Relaxed structures: NbSn3S8

One point defect at a time was put into a sheet of NbSn3S8: Nb-on-Sn antisite (site 1 of 2); Sn vacancy (site 2 of 2). The perfect cell has 36 atoms. Its lattice was held, and the atoms relaxed.

A sheet of NbSn3S8, relaxed in r2SCAN:
36
Lattice="10.7933 0 0 0 12.8722 0 0 0 16.0114" pbc="T T F"
S 1.799 8.546 6.494
S 5.397 8.546 6.494
S 8.994 8.546 6.494
S 1.799 2.05 6.634
S 5.397 2.05 6.634
S 8.994 2.05 6.634
S 0 5.351 6.553
S 3.598 5.351 6.553
S 7.196 5.351 6.553
S 0 11.853 6.576
S 3.598 11.853 6.576
S 7.196 11.853 6.576
Sn 0 9.633 7.943
Sn 3.598 9.633 7.943
Sn 7.196 9.633 7.943
Nb 1.799 0 8.006
Nb 5.397 0 8.006
Nb 8.994 0 8.006
Sn 1.799 6.436 8.006
Sn 5.397 6.436 8.006
Sn 8.994 6.436 8.006
Sn 0 3.239 8.068
Sn 3.598 3.239 8.068
Sn 7.196 3.239 8.068
S 0 1.019 9.435
S 3.598 1.019 9.435
S 7.196 1.019 9.435
S 1.799 10.822 9.377
S 5.397 10.822 9.377
S 8.994 10.822 9.377
S 1.799 4.326 9.518
S 5.397 4.326 9.518
S 8.994 4.326 9.518
S 0 7.521 9.459
S 3.598 7.521 9.459
S 7.196 7.521 9.459

A sheet of NbSn3S8, relaxed in PBEsol:
36
Lattice="10.6798 0 0 0 12.807 0 0 0 16.0114" pbc="T T F"
S 0 5.324 6.537
S 3.56 5.324 6.537
S 7.12 5.324 6.537
S 1.78 8.5 6.484
S 5.34 8.5 6.484
S 8.9 8.5 6.484
S 1.78 2.022 6.624
S 5.34 2.022 6.624
S 8.9 2.022 6.624
S 0 11.801 6.578
S 3.56 11.801 6.578
S 7.12 11.801 6.578
Nb 1.78 0 8.006
Nb 5.34 0 8.006
Nb 8.9 0 8.006
Sn 1.78 6.404 8.006
Sn 5.34 6.404 8.006
Sn 8.9 6.404 8.006
Sn 0 9.582 7.951
Sn 3.56 9.582 7.951
Sn 7.12 9.582 7.951
Sn 0 3.225 8.061
Sn 3.56 3.225 8.061
Sn 7.12 3.225 8.061
S 0 1.006 9.434
S 3.56 1.006 9.434
S 7.12 1.006 9.434
S 1.78 10.785 9.388
S 5.34 10.785 9.388
S 8.9 10.785 9.388
S 1.78 4.307 9.527
S 5.34 4.307 9.527
S 8.9 4.307 9.527
S 0 7.483 9.475
S 3.56 7.483 9.475
S 7.12 7.483 9.475

A neutral Nb-on-Sn antisite (site 1 of 2) in a sheet of NbSn3S8, 36-atom cell, relaxed in r2SCAN:
36
Lattice="10.7933 0 0 0 12.8722 0 0 0 16.0114" pbc="T T F"
S 1.863 2.177 6.509
S 8.93 2.177 6.509
S 1.804 8.521 6.542
S 8.989 8.521 6.542
S 3.542 11.893 6.494
S 7.251 11.893 6.494
S 0 5.169 6.608
S 3.642 5.345 6.632
S 7.151 5.345 6.632
S 5.397 8.614 6.602
S 0 11.91 6.618
S 5.397 2.126 6.667
Nb 5.397 12.753 7.619
Nb 0 2.845 7.893
Nb 1.661 0.272 7.993
Nb 9.132 0.272 7.993
Sn 1.75 6.351 8.026
Sn 9.044 6.351 8.026
Sn 0 9.639 7.97
Sn 3.568 9.628 8.048
Sn 7.226 9.628 8.048
Sn 5.397 6.461 8.118
Sn 3.6 3.269 8.178
Sn 7.194 3.269 8.178
S 3.604 0.989 9.316
S 7.189 0.989 9.316
S 1.812 10.888 9.315
S 8.982 10.888 9.315
S 1.649 4.157 9.447
S 9.145 4.157 9.447
S 5.397 10.932 9.36
S 0 7.519 9.486
S 3.559 7.517 9.524
S 7.234 7.517 9.524
S 0 0.939 9.587
S 5.397 4.341 9.627

A neutral Nb-on-Sn antisite (site 1 of 2) in a sheet of NbSn3S8, 36-atom cell, relaxed in PBEsol:
36
Lattice="10.6798 0 0 0 12.807 0 0 0 16.0114" pbc="T T F"
S 1.858 2.156 6.516
S 8.822 2.156 6.516
S 1.783 8.458 6.512
S 8.897 8.458 6.512
S 3.485 11.823 6.494
S 7.195 11.823 6.494
S 0 5.108 6.603
S 3.611 5.304 6.635
S 7.068 5.304 6.635
S 5.34 8.548 6.575
S 0 11.867 6.604
S 5.34 2.095 6.715
Nb 5.34 12.68 7.65
Nb 0 2.848 7.868
Sn 0 9.588 7.946
Nb 1.67 0.241 7.99
Nb 9.009 0.241 7.99
Sn 1.735 6.326 8.022
Sn 8.945 6.326 8.022
Sn 3.532 9.591 8.013
Sn 7.148 9.591 8.013
Sn 5.34 6.439 8.131
Sn 3.564 3.264 8.217
Sn 7.116 3.264 8.217
S 3.57 0.958 9.326
S 7.109 0.958 9.326
S 1.789 10.869 9.305
S 8.891 10.869 9.305
S 5.34 10.916 9.372
S 1.582 4.125 9.452
S 9.097 4.125 9.452
S 0 7.493 9.491
S 3.51 7.497 9.529
S 7.17 7.497 9.529
S 0 0.962 9.551
S 5.34 4.355 9.678

A neutral Sn vacancy (site 2 of 2) in a sheet of NbSn3S8, 36-atom cell, relaxed in r2SCAN:
35
Lattice="10.7933 0 0 0 12.8722 0 0 0 16.0114" pbc="T T F"
S 3.635 5.458 6.439
S 10.756 5.458 6.439
S 1.799 9.017 6.441
S 5.352 8.61 6.52
S 9.039 8.61 6.52
S 0.015 12.134 6.499
S 3.583 12.134 6.499
S 1.799 2.089 6.635
S 7.196 5.37 6.574
S 5.369 2.123 6.673
S 9.022 2.123 6.673
S 7.196 11.86 6.662
Sn 0.065 3.524 7.875
Sn 3.532 3.524 7.875
Sn 7.196 9.61 7.95
Nb 1.799 0 8.006
Nb 5.253 0 8.006
Nb 9.138 0 8.006
Sn 5.329 6.436 8.006
Sn 9.062 6.436 8.006
Sn 7.196 3.262 8.062
Sn 0.065 9.348 8.137
Sn 3.532 9.348 8.137
S 7.196 1.012 9.35
S 5.369 10.75 9.339
S 9.022 10.75 9.339
S 7.196 7.502 9.437
S 1.799 10.783 9.376
S 0.015 0.738 9.512
S 3.583 0.738 9.512
S 5.352 4.262 9.491
S 9.039 4.262 9.491
S 1.799 3.855 9.571
S 3.635 7.414 9.572
S 10.756 7.414 9.572

A neutral Sn vacancy (site 2 of 2) in a sheet of NbSn3S8, 36-atom cell, relaxed in PBEsol:
35
Lattice="10.6798 0 0 0 12.807 0 0 0 16.0114" pbc="T T F"
S -0.001 5.435 6.429
S 3.561 5.435 6.429
S 1.78 9.035 6.447
S 7.12 5.368 6.549
S 5.289 8.574 6.534
S 8.95 8.574 6.534
S 0.016 12.055 6.507
S 3.544 12.055 6.507
S 1.78 2.042 6.602
S 5.316 2.087 6.641
S 8.924 2.087 6.641
S 7.12 11.787 6.685
Sn 0.061 3.48 7.843
Sn 3.499 3.48 7.843
Nb 1.78 0 8.006
Nb 5.21 0 8.006
Nb 9.03 0 8.006
Sn 7.12 3.265 8.017
Sn 5.252 6.404 8.006
Sn 8.988 6.404 8.006
Sn 7.12 9.542 7.994
Sn 0.061 9.327 8.168
Sn 3.499 9.327 8.168
S 7.12 1.02 9.327
S 5.316 10.72 9.371
S 8.924 10.72 9.371
S 1.78 10.765 9.41
S 0.016 0.752 9.504
S 3.544 0.752 9.504
S 5.289 4.233 9.477
S 8.95 4.233 9.477
S 7.12 7.439 9.463
S 1.78 3.773 9.564
S -0.001 7.372 9.582
S 3.561 7.372 9.582
